Relaxed structures: Rb2N2F

Shear strain was applied to Rb2N2F between [001] and [010]. The strain is the decrease of the right angle between them, in hundredths of a radian. Indices refer to the conventional cell of the ordered crystal (C2/m). Only the atoms relaxed in the strained cells.

Rb2N2F (C2/m), relaxed in LDA (SIESTA):
{"group": "C2/m", "cell": {"a": 6.976, "b": 3.853, "c": 7.767, "beta": 112.36}, "sites": [["F", "2a", 0, 0, 0], ["N", "4i", 0.0521, 0.5, 0.4542], ["Rb", "4i", 0.2443, 0, 0.7858]]}

Rb2N2F (C2/m), +1.2% shear strain between [001] and [010], relaxed in r2SCAN (VASP):
{"group": "P-1", "cell": {"a": 3.997, "b": 4.163, "c": 7.615, "alpha": 87.38, "beta": 75.4, "gamma": 61.57}, "sites": [["F", "1a", 0, 0, 0], ["N", "2i", 0.0922, 0.3597, 0.4551], ["Rb", "2i", 0.4623, 0.2904, 0.7853]]}

Rb2N2F (C2/m), +1.2% shear strain between [001] and [010], relaxed in PBEsol (Quantum ESPRESSO):
{"group": "P-1", "cell": {"a": 3.981, "b": 4.117, "c": 7.59, "alpha": 87.05, "beta": 75.41, "gamma": 61.35}, "sites": [["F", "1a", 0, 0, 0], ["N", "2i", 0.0929, 0.3591, 0.4543], ["Rb", "2i", 0.464, 0.2877, 0.7844]]}

Rb2N2F (C2/m), +1.2% shear strain between [001] and [010], relaxed in LDA (SIESTA):
{"group": "P-1", "cell": {"a": 3.853, "b": 3.977, "c": 7.436, "alpha": 86.75, "beta": 75.6, "gamma": 61.29}, "sites": [["F", "1a", 0, 0, 0], ["N", "2i", 0.0976, 0.35, 0.4542], ["Rb", "2i", 0.4584, 0.2974, 0.7859]]}

Rb2N2F (C2/m), +2.4% shear strain between [001] and [010], relaxed in r2SCAN (VASP):
{"group": "P-1", "cell": {"a": 3.997, "b": 4.155, "c": 7.595, "alpha": 87.71, "beta": 75.97, "gamma": 61.77}, "sites": [["F", "1a", 0, 0, 0], ["N", "2i", 0.0918, 0.3598, 0.455], ["Rb", "2i", 0.4624, 0.2903, 0.7853]]}

Rb2N2F (C2/m), +2.4% shear strain between [001] and [010], relaxed in PBEsol (Quantum ESPRESSO):
{"group": "P-1", "cell": {"a": 3.981, "b": 4.109, "c": 7.57, "alpha": 87.38, "beta": 75.98, "gamma": 61.55}, "sites": [["F", "1a", 0, 0, 0], ["N", "2i", 0.0926, 0.359, 0.4543], ["Rb", "2i", 0.464, 0.2877, 0.7844]]}

Rb2N2F (C2/m), +2.4% shear strain between [001] and [010], relaxed in LDA (SIESTA):
{"group": "P-1", "cell": {"a": 3.853, "b": 3.969, "c": 7.416, "alpha": 87.08, "beta": 76.17, "gamma": 61.49}, "sites": [["F", "1a", 0, 0, 0], ["N", "2i", 0.0973, 0.3499, 0.4543], ["Rb", "2i", 0.4585, 0.2975, 0.7858]]}

Rb2N2F (C2/m), +3.6% shear strain between [001] and [010], relaxed in r2SCAN (VASP):
{"group": "P-1", "cell": {"a": 3.998, "b": 4.147, "c": 7.575, "alpha": 88.04, "beta": 76.54, "gamma": 61.97}, "sites": [["F", "1a", 0, 0, 0], ["N", "2i", 0.0914, 0.3598, 0.455], ["Rb", "2i", 0.4625, 0.2902, 0.7853]]}

Rb2N2F (C2/m), +3.6% shear strain between [001] and [010], relaxed in PBEsol (Quantum ESPRESSO):
{"group": "P-1", "cell": {"a": 3.981, "b": 4.101, "c": 7.55, "alpha": 87.72, "beta": 76.56, "gamma": 61.75}, "sites": [["F", "1a", 0, 0, 0], ["N", "2i", 0.0922, 0.359, 0.4543], ["Rb", "2i", 0.4641, 0.2876, 0.7844]]}

Rb2N2F (C2/m), +3.6% shear strain between [001] and [010], relaxed in LDA (SIESTA):
{"group": "P-1", "cell": {"a": 3.854, "b": 3.961, "c": 7.397, "alpha": 87.42, "beta": 76.75, "gamma": 61.69}, "sites": [["F", "1a", 0, 0, 0], ["N", "2i", 0.0968, 0.3499, 0.4543], ["Rb", "2i", 0.4589, 0.2974, 0.7857]]}
